Magnetic moments of K6Ni2O5 (C2/m)

The starting structure is that of Cs4Rb2Fe2O5 (C2/m), with Fe replaced by Ni, Cs replaced by K, and Rb replaced by K.

Method
VASP relaxed the atoms and the lattice in PBE+U, with PBE PAW potentials (O, K_sv, Ni_pv), a 520 eV cutoff, Gaussian smearing of 0.05 eV, U = 6.2 eV on Ni d and 4×4×4 k-points along the computed cell's own vectors. r2SCAN was run once at that geometry, with no U, from the same starting spins. The spins are collinear and spin–orbit coupling is left out, so no moment has an orbital part. An atom's moment is the part within a sphere round it, so the atoms' moments needn't add up to the cell's. In a test, such moments on V to Ni lay typically 0.2 to 0.4 μB from measured ordered moments. In a test, a search of spin orders like the one below ended with antiparallel spins for three in four known antiferromagnets, and with parallel ones for seven in eight ferromagnets.

Computing times, on virtual CPUs of a shared Intel Xeon server
Method | k-points | Work | Runs | Total CPU time
PBE+U (VASP) | 4×4×4 | 1 cell of 13 atoms, relaxed | 12 | 11 h
r2SCAN (VASP) | 4×4×4 | 1 cell of 13 atoms, fixed geometry | 1 | 1.8 h
A total includes any relaxation, mostly from another method's geometry, and further runs for band edges, spin states, other properties or references, whose cells and meshes can differ.

The PBE+U formation energy is against the pure elements, each relaxed by the same method but with no U on Ni. It includes the fitted corrections of Wang et al. (2021) that the Materials Project uses: −0.687 eV for each O and −2.541 eV for each Ni. In a test on known compounds, such values lay typically 0.05 eV per atom from measured enthalpies, and over 0.18 in one case of ten. It doesn't show whether the crystal is stable against other compounds.

Results
Net spin moment of the 13-atom cell: PBE+U gives 0.00 μB, r2SCAN gives 0.00 μB
Formation energy: PBE+U gives −1.289 eV/atom
Volume: PBE+U gives 20.01 Å³ per atom

In PBE+U the state given has antiparallel spins that cancel, and a gap at the computed k-points. Its spins started with sizes of 3 μB on Ni. The crystal was first relaxed from a start with parallel spins, and two other patterns of signs were then tried at that geometry. The lower lay 49 meV per atom of Ni below the first state, so it was relaxed in its turn and is the one given. The first had parallel spins, with a net moment of 4.00 μB for this cell. An order that wasn't tried may lie lower. The relaxation kept the symmetry of the atoms and their starting spins. Any distortions of under 0.02 Å were then averaged out.

Structure
The crystal is monoclinic (C2/m). Its 13-atom cell in extended XYZ format, in Å:
13
Lattice="3.3732 -5.8151 0.1219 3.3732 5.8151 0.1219 -0.1505 0 6.6259" pbc="T T T"
O 0 0 0
O 4.555 1.589 4.952
O 2.041 -1.589 1.918
O 2.041 1.589 1.918
O 4.555 -1.589 4.952
K 3.298 -3.301 3.435
K 3.298 3.301 3.435
K 2.228 0 4.672
K 4.368 0 2.197
K 3.373 -3.068 0.122
K 3.373 3.068 0.122
Ni 5.24 0 5.58
Ni 1.356 0 1.29

Spin moments in μB, in the same order of atoms:
PBE+U: 0.00 0.11 −0.11 −0.11 0.11 0.00 0.00 0.00 0.00 0.00 0.00 1.60 −1.60
r2SCAN: 0.00 0.18 −0.18 −0.18 0.18 0.00 0.00 0.00 0.00 0.00 0.00 1.39 −1.39